Relaxed structures: W3VS7Se

One point defect at a time was put into W3VS7Se: S vacancy (site 2 of 7); S vacancy (site 3 of 7). The perfect cell has 24 atoms. Its lattice was held, and the atoms relaxed.

W3VS7Se (Pm), relaxed in r2SCAN+D3(BJ):
{"group": "Pm", "cell": {"a": 5.523, "b": 3.186, "c": 12.289, "beta": 90.14}, "sites": [["S", "1a", 0.1615, 0, 0.1257], ["S", "1a", 0.1634, 0, 0.3708], ["S", "1a", 0.8328, 0, 0.8787], ["S", "1b", 0.3311, 0.5, 0.628], ["S", "1b", 0.3322, 0.5, 0.8811], ["S", "1b", 0.674, 0.5, 0.1267], ["S", "1b", 0.6749, 0.5, 0.3696], ["Se", "1a", 0.831, 0, 0.6147], ["V", "1a", 0.8302, 0, 0.2482], ["W", "1a", 0.1676, 0, 0.7542], ["W", "1b", 0.3386, 0.5, 0.2481], ["W", "1b", 0.6626, 0.5, 0.7542]]}

W3VS7Se (Pm), relaxed in rVV10:
{"group": "Pm", "cell": {"a": 5.605, "b": 3.234, "c": 12.387, "beta": 90.18}, "sites": [["S", "1a", 0.1617, 0, 0.1246], ["S", "1a", 0.164, 0, 0.3718], ["S", "1a", 0.8327, 0, 0.8797], ["S", "1b", 0.3308, 0.5, 0.6274], ["S", "1b", 0.3321, 0.5, 0.8823], ["S", "1b", 0.6738, 0.5, 0.1259], ["S", "1b", 0.6751, 0.5, 0.3702], ["Se", "1a", 0.8306, 0, 0.6131], ["V", "1a", 0.8312, 0, 0.2481], ["W", "1a", 0.1674, 0, 0.7544], ["W", "1b", 0.3381, 0.5, 0.248], ["W", "1b", 0.6623, 0.5, 0.7544]]}

A neutral S vacancy (site 2 of 7) in W3VS7Se (Pm), 24-atom cell, relaxed in r2SCAN+D3(BJ):
23
Lattice="0 -6.3714 0 5.5226 -3.1857 0.0066 0.016 3.1857 12.2887" pbc="T T T"
S 4.627 -6.373 1.544
S 4.627 -3.185 1.544
S 1.798 -4.779 1.553
S 1.797 -1.593 1.554
W 3.653 -4.779 3.049
V 0.935 -3.185 3.049
V 0.935 -0.001 3.049
W 3.65 -1.593 3.051
S 1.796 -4.779 4.537
S 1.794 -1.593 4.539
S 4.621 -6.371 4.557
S 4.621 -3.186 4.557
Se 0.935 -3.209 7.573
Se 0.935 0.023 7.573
S 3.712 -4.779 7.711
S 3.739 -1.593 7.74
W 4.59 -6.333 9.276
W 1.931 -4.779 9.273
W 4.59 -3.224 9.276
W 1.881 -1.593 9.276
S 0.947 -3.18 10.793
S 3.698 -1.593 10.829
S 0.947 -0.006 10.793

A neutral S vacancy (site 2 of 7) in W3VS7Se (Pm), 24-atom cell, relaxed in rVV10:
23
Lattice="0 -6.4677 0 5.6048 -3.2339 0.0082 0.0196 3.2339 12.3873" pbc="T T T"
S 4.695 -6.469 1.543
S 4.695 -3.233 1.543
S 1.826 -4.851 1.555
S 1.824 -1.617 1.556
W 3.71 -4.851 3.072
V 0.945 -3.233 3.072
W 3.707 -1.617 3.074
V 0.945 -0.001 3.072
S 4.687 -6.467 4.605
S 1.823 -4.851 4.58
S 4.687 -3.234 4.605
S 1.821 -1.617 4.582
Se 0.954 -3.256 7.618
Se 0.954 0.022 7.618
S 3.772 -4.851 7.764
S 3.797 -1.617 7.798
W 4.661 -6.426 9.358
W 1.968 -4.851 9.354
W 4.661 -3.275 9.358
W 1.914 -1.617 9.358
S 0.964 -3.228 10.896
S 3.758 -1.617 10.934
S 0.964 -0.005 10.896

A neutral S vacancy (site 3 of 7) in W3VS7Se (Pm), 24-atom cell, spin-polarized, relaxed in r2SCAN+D3(BJ):
23
Lattice="0 -6.3714 0 5.5226 -3.1857 0.0066 0.016 3.1857 12.2887" pbc="T T T"
S 1.795 -4.799 1.56
S 4.624 -3.186 1.551
S 1.795 -1.572 1.56
W 3.64 -4.769 3.054
V 1.027 -3.186 3.085
W 3.64 -1.602 3.054
V 0.937 0 3.071
S 4.666 -6.371 4.425
S 1.856 -4.772 4.585
S 4.609 -3.186 4.574
S 1.856 -1.599 4.585
Se 0.927 -3.186 7.555
Se 0.931 0 7.555
S 3.692 -4.781 7.72
S 3.692 -1.59 7.72
W 4.597 -6.371 9.275
W 1.863 -4.778 9.269
W 4.596 -3.186 9.269
W 1.863 -1.593 9.269
S 3.69 -4.776 10.834
S 0.926 -3.186 10.802
S 3.69 -1.595 10.834
S 0.922 0 10.801

A neutral S vacancy (site 3 of 7) in W3VS7Se (Pm), 24-atom cell, spin-polarized, relaxed in rVV10:
23
Lattice="0 -6.4677 0 5.6048 -3.2339 0.0082 0.0196 3.2339 12.3873" pbc="T T T"
S 1.825 -4.865 1.567
S 4.696 -3.234 1.554
S 1.825 -1.603 1.567
W 3.702 -4.847 3.077
V 1.046 -3.234 3.113
W 3.702 -1.62 3.077
V 0.947 0 3.099
S 4.748 -6.468 4.464
S 1.888 -4.845 4.625
S 4.681 -3.234 4.618
S 1.888 -1.623 4.625
Se 0.94 -3.234 7.597
Se 0.944 0 7.597
S 3.747 -4.854 7.774
S 3.747 -1.614 7.774
W 1.89 -4.851 9.346
W 4.663 -3.234 9.347
W 1.89 -1.617 9.346
W 4.664 -6.468 9.353
S 3.744 -4.849 10.936
S 0.938 -3.234 10.9
S 3.744 -1.619 10.936
S 0.935 0 10.9
